YNbMo2 (P2/m)

YNbMo2 was modelled from ScNbMo2 (P2/m; itself made from TiMo by substitution) by replacing Sc by Zr, then replacing Zr by Y.

Method
PBEsol: plane-wave DFT, gave the structure

Computing times, on virtual CPUs of a shared Intel Xeon (Granite Rapids) server
Method | k-points | One run
PBEsol | 13×8×7 | 1.9 min on 1 CPU
One run is the wall time to compute the 4-atom cell from scratch, at fixed geometry with those k-points, plus any analysis of its bands, orbitals and charges, which differs between methods.

A machine-learned potential finds that this structure, once disturbed, distorts and gains at least 31 meV per atom. The density of states is a broadened average over interpolated bands, and can be 20% or more from the value at the Fermi level itself. In a related crystal, the mean Fermi velocity still moved on a denser k-mesh. The Fermi velocity is from interpolated bands, which at times puts it 10 to 20% too low.

Properties
Property | PBEsol
Formation energy (eV/atom) | 0.334
Volume per atom (Å³) | 18.38
Density of states at E_F (states/eV per atom) | 1.00
Mean Fermi velocity (10⁵ m/s) | 3.8

It has no band gap in PBEsol. The machine-learned potential SevenNet-l3i5 has no result, as it relaxes the crystal to another structure.

Stability
In PBEsol it is unstable against its elements.

Structure
The crystal is monoclinic (P2/m). Its primitive cell in JSON:
{"lattice_angstrom": [[2.8994, 0.0, -0.0572], [0.0, 4.3953, 0.0], [-0.8307, 0.0, 5.7867]], "species": ["Y", "Nb", "Mo", "Mo"], "fractional": [[0.0, 0.5, 0.5], [0.5, 0.5, 0.0], [0.7349, 0.0, 0.7825], [0.2651, 0.0, 0.2175]]}